Relaxed structures: InGaSbCl

Hydrostatic pressure was applied to InGaSbCl. The atoms and the lattice relaxed at each pressure.

InGaSbCl (P3m1), at 1 GPa, relaxed in rev-vdW-DF2 (VASP):
{"group": "P3m1", "cell": {"a": 3.597, "c": 19.62}, "sites": [["Cl", "1c", "2/3", "1/3", 0.1832], ["Cl", "1c", "2/3", "1/3", 0.8203], ["Ga", "1a", 0, 0, 0.9041], ["Ga", "1c", "2/3", "1/3", 0.5732], ["In", "1a", 0, 0, 0.086], ["In", "1c", "2/3", "1/3", 0.439], ["Sb", "1b", "1/3", "2/3", 0.3304], ["Sb", "1b", "1/3", "2/3", 0.6638]]}

InGaSbCl (P3m1), at 2 GPa, relaxed in rev-vdW-DF2 (VASP):
{"group": "P3m1", "cell": {"a": 3.428, "c": 19.6}, "sites": [["Cl", "1c", "2/3", "1/3", 0.1848], ["Cl", "1c", "2/3", "1/3", 0.8229], ["Ga", "1a", 0, 0, 0.9119], ["Ga", "1c", "2/3", "1/3", 0.5736], ["In", "1a", 0, 0, 0.0781], ["In", "1c", "2/3", "1/3", 0.4369], ["Sb", "1b", "1/3", "2/3", 0.3169], ["Sb", "1b", "1/3", "2/3", 0.6749]]}

InGaSbCl (P3m1), at 3 GPa, relaxed in rev-vdW-DF2 (VASP):
{"group": "P3m1", "cell": {"a": 3.332, "c": 19.74}, "sites": [["Cl", "1c", "2/3", "1/3", 0.1845], ["Cl", "1c", "2/3", "1/3", 0.8256], ["Ga", "1a", 0, 0, 0.9163], ["Ga", "1c", "2/3", "1/3", 0.5736], ["In", "1a", 0, 0, 0.0728], ["In", "1c", "2/3", "1/3", 0.4353], ["Sb", "1b", "1/3", "2/3", 0.309], ["Sb", "1b", "1/3", "2/3", 0.6829]]}
